Relaxed structures: In2Ga4P5As

One point defect at a time was put into In2Ga4P5As: P vacancy (site 5 of 5); Ga-on-In antisite (next to 2 As and 2 P). The perfect cell has 24 atoms. Its lattice was held, and the atoms relaxed.

A neutral P vacancy (site 5 of 5) in In2Ga4P5As (Pm), 24-atom cell, relaxed in PBEsol (VASP):
23
Lattice="0 -7.9272 0 6.8941 -3.9636 -0.01 -0.0142 3.9636 9.7383" pbc="T T T"
In 6.714 -7.609 0.196
In 6.714 -4.282 0.196
P 2.387 -7.957 0.644
P 2.387 -3.934 0.644
P 5.703 -9.909 0.891
In 2.415 -7.896 3.177
Ga 5.842 -5.945 3.16
In 2.415 -3.994 3.177
Ga 5.673 -1.982 3.25
P 4.754 -7.882 4.059
As 1.05 -5.945 4.123
P 4.754 -4.009 4.059
As 1.141 -1.982 4.148
Ga 4.628 -7.896 6.45
Ga 4.628 -3.995 6.45
Ga 1.073 -1.982 6.645
Ga 1.132 1.982 6.565
P 3.448 -1.982 7.162
P 6.85 -7.962 7.336
P 3.467 -5.945 7.251
P 6.85 -3.928 7.336
Ga 3.182 -1.982 9.49
Ga 3.537 -5.945 9.645

A neutral Ga-on-In antisite (next to 2 As and 2 P) in In2Ga4P5As (Pm), 24-atom cell, relaxed in PBEsol (VASP):
24
Lattice="0 -7.9272 0 6.8941 -3.9636 -0.01 -0.0142 3.9636 9.7383" pbc="T T T"
In 6.865 -7.927 0.015
In 6.891 -3.964 0.007
P 2.411 -3.964 0.659
P 2.409 -7.927 0.804
P 5.622 -9.916 0.918
P 5.622 -5.939 0.918
Ga 2.362 -7.927 3.192
In 2.355 -3.964 3.176
Ga 5.668 -5.943 3.289
Ga 5.668 -1.984 3.289
P 4.573 -7.927 4.088
As 1.103 -6.028 4.062
P 4.67 -3.964 4.128
As 1.103 -1.899 4.062
Ga 4.592 -3.964 6.487
Ga 1.154 -1.969 6.52
Ga 4.571 0 6.481
Ga 1.154 1.969 6.52
P 6.879 -7.927 7.192
P 6.872 -3.964 7.225
P 3.454 -5.934 7.289
P 3.454 -1.993 7.289
Ga 3.455 -5.929 9.685
Ga 3.455 -1.998 9.685
